Relaxed structures: Ag2SnGeTe4

One point defect at a time was put into Ag2SnGeTe4: Te vacancy (site 1 of 2); H interstitial. The perfect cell has 32 atoms. Its lattice was held, and the atoms relaxed.

A neutral Te vacancy (site 1 of 2) in Ag2SnGeTe4 (Fmm2), 32-atom cell, relaxed in r2SCAN:
31
Lattice="0 10.2576 0 0 0 -11.817 -8.6027 -5.1288 -5.9085" pbc="T T T"
Ge -8.537 4.955 -14.952
Ge -4.301 0.112 -14.697
Sn -4.301 4.997 -14.68
Sn -8.509 0.11 -14.49
Te -4.301 -2.475 -13.849
Te -8.055 2.857 -13.435
Ag -6.464 -2.58 -12.132
Ag -2.139 7.677 -12.132
Te -6.525 -0.166 -10.645
Te -2.077 -0.166 -10.645
Ag -7.406 2.649 -10.596
Ag -1.197 2.649 -10.596
Te -6.431 5.368 -10.511
Te -2.172 5.368 -10.511
Ge -4.301 5.334 -8.905
Sn -4.301 -0.037 -8.633
Te -8.52 2.185 -7.933
Te -0.083 2.185 -7.933
Te -4.301 2.934 -7.898
Te -4.301 7.481 -7.401
Ag -6.39 2.49 -6.061
Ag -2.213 2.49 -6.061
Ag -6.814 -2.512 -5.988
Ag -1.788 7.746 -5.988
Te -6.542 5.068 -4.868
Te -2.061 5.068 -4.868
Te -6.371 0.031 -4.705
Te -2.231 0.031 -4.705
Ge -0.066 4.955 -3.135
Sn -0.094 0.11 -2.673
Te -0.547 2.857 -1.618

A neutral Te vacancy (site 1 of 2) in Ag2SnGeTe4 (Fmm2), 32-atom cell, relaxed in PBEsol:
31
Lattice="0 10.1777 0 0 0 -11.4082 -8.6361 -5.0888 -5.7041" pbc="T T T"
Ge -8.579 4.933 -14.516
Ge -4.318 0.053 -14.062
Sn -8.563 0.091 -13.85
Te -4.318 7.623 -13.343
Te -8.06 2.851 -12.963
Ag -6.48 -2.598 -11.691
Ag -2.156 7.579 -11.691
Te -6.583 -0.089 -10.467
Te -2.053 -0.089 -10.467
Ag -7.634 2.708 -10.2
Ag -1.002 2.708 -10.2
Te -6.468 5.322 -10.098
Te -2.168 5.322 -10.098
Sn -4.318 -0.014 -8.509
Ge -4.318 5.294 -8.505
Te -8.549 2.165 -7.608
Te -0.087 2.165 -7.608
Te -4.318 2.813 -7.595
Te -4.318 7.533 -7.082
Ag -6.847 -2.433 -5.804
Ag -6.403 2.404 -5.835
Ag -2.233 2.404 -5.835
Ag -1.789 7.745 -5.804
Te -6.566 5.028 -4.833
Te -2.07 5.028 -4.833
Te -6.398 0.015 -4.462
Te -2.238 0.015 -4.462
Ge -0.058 4.933 -3.108
Sn -4.318 4.877 -2.855
Sn -0.073 0.091 -2.442
Te -0.576 2.851 -1.555

A neutral H interstitial in Ag2SnGeTe4 (Fmm2), 32-atom cell, relaxed in r2SCAN:
33
Lattice="0 10.2576 0 0 0 -11.817 -8.6027 -5.1288 -5.9085" pbc="T T T"
Te -6.472 5.288 -16.256
Sn -4.254 5.203 -14.243
Te -4.341 2.221 -13.804
Te -4.302 -2.169 -13.497
Ag -6.492 2.291 -11.979
Ag -2.208 2.388 -12.02
Ag -2.125 7.91 -11.703
Ag -6.383 -2.488 -11.565
Te -2.328 5.055 -10.94
Te -6.45 4.996 -10.838
Te -6.5 0.039 -10.328
Te -2.13 0.16 -10.348
Sn 0 5.082 -9.243
Ge -4.348 5.075 -9.146
Ge 0 0.634 -8.884
Sn -4.349 0.075 -8.334
Te -4.262 7.35 -7.895
Te 0 7.416 -7.886
Te -4.3 2.96 -7.589
H 0 9.981 -7.64
Te 0 2.856 -7.506
Ag -6.394 -2.74 -6.112
Ag -2.111 7.42 -6.071
Ag -6.477 2.782 -5.795
Ag -2.22 2.641 -5.656
Te -6.275 -0.074 -5.032
Te -2.153 -0.133 -4.929
Te -2.103 5.167 -4.419
Ge -4.254 -0.054 -3.238
Sn 0 10.181 -2.94
Ge 0 5.13 -2.703
Te 0 2.569 -1.885
Te 0 7.622 -1.671

A neutral H interstitial in Ag2SnGeTe4 (Fmm2), 32-atom cell, relaxed in PBEsol:
33
Lattice="0 10.1777 0 0 0 -11.4082 -8.6361 -5.0888 -5.7041" pbc="T T T"
Te -6.47 5.22 -15.606
Sn -4.25 5.143 -13.614
Te -4.39 2.198 -13.278
Te -4.306 -2.149 -13.045
Ag -2.249 2.298 -11.574
Ag -6.554 2.19 -11.536
Ag -2.15 7.924 -11.315
Ag -6.405 -2.404 -11.241
Te -2.32 5.044 -10.756
Te -6.434 4.977 -10.654
Te -6.55 0.002 -9.874
Te -2.166 0.131 -9.902
Sn 0 5.073 -9.027
Ge -4.339 5.053 -8.938
Ge 0 0.595 -8.468
Sn -4.386 0.054 -7.91
Te -4.246 7.287 -7.574
Te 0 7.404 -7.608
Te -4.33 2.94 -7.341
Te 0 2.895 -7.204
H 0 9.913 -7.153
Ag -6.388 -2.79 -5.87
Ag -2.082 7.279 -5.832
Ag -6.487 2.835 -5.611
Ag -2.231 2.685 -5.536
Te -6.316 -0.045 -5.052
Te -2.202 -0.112 -4.95
Te -2.086 5.09 -4.17
Ge -4.297 -0.036 -3.234
Sn 0 10.102 -3.08
Ge 0 5.063 -2.409
Te 0 2.392 -1.729
Te 0 7.702 -1.592
